Crystal record: TmMn6Ga2Sn4 (P6/mmm)

The starting structure is Materials Project mp-6072.

Method
VASP relaxed the atoms and the lattice in PBE, with PBE PAW potentials (Mn_pv, Ga_d, Sn_d, Tm_3), a 520 eV cutoff, Gaussian smearing of 0.1 eV and 6×6×3 k-points along the computed cell's own vectors. The spins are collinear and spin–orbit coupling is left out, so no moment has an orbital part. An atom's moment is the part within a sphere round it, so the atoms' moments needn't add up to the cell's. In a test, such moments on V to Ni lay typically 0.2 to 0.4 μB from measured ordered moments. In a test, a search of spin orders like the one below ended with antiparallel spins for three in four known antiferromagnets, and with parallel ones for seven in eight ferromagnets.

Computing times, on virtual CPUs of a shared server
Method | k-points | Work | Runs | Total CPU time
PBE (VASP) | 6×6×3 | 1 cell of 13 atoms, relaxed | 6 | 3.4 h
A total includes any relaxation, mostly from another method's geometry, and further runs for band edges, spin states, other properties or references, whose cells and meshes can differ.

The 4f electrons of Tm are frozen in the core, as in Tm³⁺, so no computed moment includes theirs. By Hund's rules the free ion has 7 μB, from spin and orbit together, and a crystal's field can lower that. The PBE formation energy is against the pure elements, each relaxed by the same method, and has no fitted corrections. In a test on known compounds, such values lay typically 0.05 eV per atom from measured enthalpies, and over 0.18 in one case of ten. It doesn't show whether the crystal is stable against other compounds.

Structure
The crystal is hexagonal, P6/mmm (No. 191), with a = 5.355 Å, c = 8.799 Å. These and the sites are of the conventional cell, and the computed one has 13 atoms.

Element | Site | Position | Spin moment in PBE, without the 4f electrons of Tm (μB)
Mn | 6i | 0, 1/2, 0.2350 | 2.44
Ga | 2c | 1/3, 2/3, 0 | −0.12
Sn | 2e | 0, 0, 0.3315 | −0.14
Sn | 2d | 1/3, 2/3, 1/2 | −0.12
Tm | 1a | 0, 0, 0 | −0.37

Results
Net spin moment of the 13-atom cell, without the 4f electrons of Tm: PBE gives 13.67 μB
Formation energy: PBE gives −0.154 eV/atom
Volume: PBE gives 16.81 Å³ per atom

In PBE the state given has antiparallel spins that don't cancel, and no gap or one of under 0.1 eV. Its spins started with sizes of 4 μB on Mn. The crystal was first relaxed from a start with parallel spins, and two other patterns of signs were then tried at that geometry. The first state is the one given. The nearest other had antiparallel spins that cancel, and lay 20 meV per atom of Mn above it. An order that wasn't tried may lie lower. The relaxation kept the symmetry of the atoms and their starting spins. Any distortions of under 0.02 Å were then averaged out.